Relaxed structures: InHfZr4N4

In InHfZr4N4, every Hf atom was replaced by Ti or Sn. Each began in the structure of InHfZr4N4, and the atoms and the lattice relaxed within its symmetry.

InZr4TiN4 (Cm), relaxed in PBEsol (VASP):
{"group": "Cm", "cell": {"a": 13.622, "b": 3.234, "c": 6.538, "beta": 104.15}, "sites": [["In", "2a", 0.0008, 0, 0.0016], ["N", "2a", 0.1735, 0, 0.0907], ["N", "2a", 0.3339, 0.5, 0.9318], ["N", "2a", 0.4969, 0, 0.7406], ["N", "2a", 0.4996, 0, 0.2525], ["Ti", "2a", 0.3346, 0, 0.1399], ["Zr", "2a", 0.1655, 0.5, 0.8469], ["Zr", "2a", 0.1765, 0.5, 0.3254], ["Zr", "2a", 0.3282, 0, 0.6822], ["Zr", "2a", 0.4903, 0.5, 0.4884]]}

InZr4SnN4 (Cm), relaxed in PBEsol (VASP):
{"group": "Cm", "cell": {"a": 15.726, "b": 3.265, "c": 6.229, "beta": 100.78}, "sites": [["In", "2a", 0.4994, 0.5, 0.9688], ["N", "2a", 0.0147, 0.5, 0.2358], ["N", "2a", 0.2434, 0, 0.3343], ["N", "2a", 0.3453, 0.5, 0.9415], ["N", "2a", 0.4164, 0, 0.5408], ["Sn", "2a", 0.1487, 0.5, 0.789], ["Zr", "2a", 0.0019, 0, 0.4976], ["Zr", "2a", 0.161, 0.5, 0.3152], ["Zr", "2a", 0.3118, 0, 0.684], ["Zr", "2a", 0.3575, 0, 0.193]]}
